Relaxed structures: In3GaP4

A uniaxial stress strained In3GaP4 along [0001]. Positive strain is tensile. Indices refer to the conventional cell of the ordered crystal (R3m). On the cubic axes of the simpler crystal in which Ga and In aren't told apart, [0001] is of the type <111>. The atoms and the rest of the lattice relaxed, so that the only stress is the imposed one.

In3GaP4 (R3m), -1.5% uniaxial strain along [0001], relaxed in PBEsol (VASP):
{"group": "R3m", "cell": {"a": 4.094, "c": 39.466}, "sites": [["Ga", "3a", 0, 0, 0.2499], ["In", "3a", 0, 0, 0.5022], ["In", "3a", 0, 0, 0.7498], ["In", "3a", 0, 0, 0.9975], ["P", "3a", 0, 0, 0.0613], ["P", "3a", 0, 0, 0.3092], ["P", "3a", 0, 0, 0.5664], ["P", "3a", 0, 0, 0.8137]]}

In3GaP4 (R3m), +1.5% uniaxial strain along [0001], relaxed in PBEsol (VASP):
{"group": "R3m", "cell": {"a": 4.066, "c": 40.668}, "sites": [["Ga", "3a", 0, 0, 0.7496], ["In", "3a", 0, 0, 0.002], ["In", "3a", 0, 0, 0.2497], ["In", "3a", 0, 0, 0.4973], ["P", "3a", 0, 0, 0.1868], ["P", "3a", 0, 0, 0.4341], ["P", "3a", 0, 0, 0.6913], ["P", "3a", 0, 0, 0.9392]]}

In3GaP4 (R3m), +3% uniaxial strain along [0001], relaxed in PBEsol (VASP):
{"group": "R3m", "cell": {"a": 4.053, "c": 41.269}, "sites": [["Ga", "3a", 0, 0, 0.7494], ["In", "3a", 0, 0, 0.0018], ["In", "3a", 0, 0, 0.2495], ["In", "3a", 0, 0, 0.4971], ["P", "3a", 0, 0, 0.187], ["P", "3a", 0, 0, 0.4343], ["P", "3a", 0, 0, 0.6915], ["P", "3a", 0, 0, 0.9394]]}

In3GaP4 (R3m), +3% uniaxial strain along [0001], other dimensions held, relaxed in PBEsol (VASP):
{"group": "R3m", "cell": {"a": 4.08, "c": 41.269}, "sites": [["Ga", "3a", 0, 0, 0.7494], ["In", "3a", 0, 0, 0.0019], ["In", "3a", 0, 0, 0.2496], ["In", "3a", 0, 0, 0.4972], ["P", "3a", 0, 0, 0.187], ["P", "3a", 0, 0, 0.4343], ["P", "3a", 0, 0, 0.6914], ["P", "3a", 0, 0, 0.9393]]}
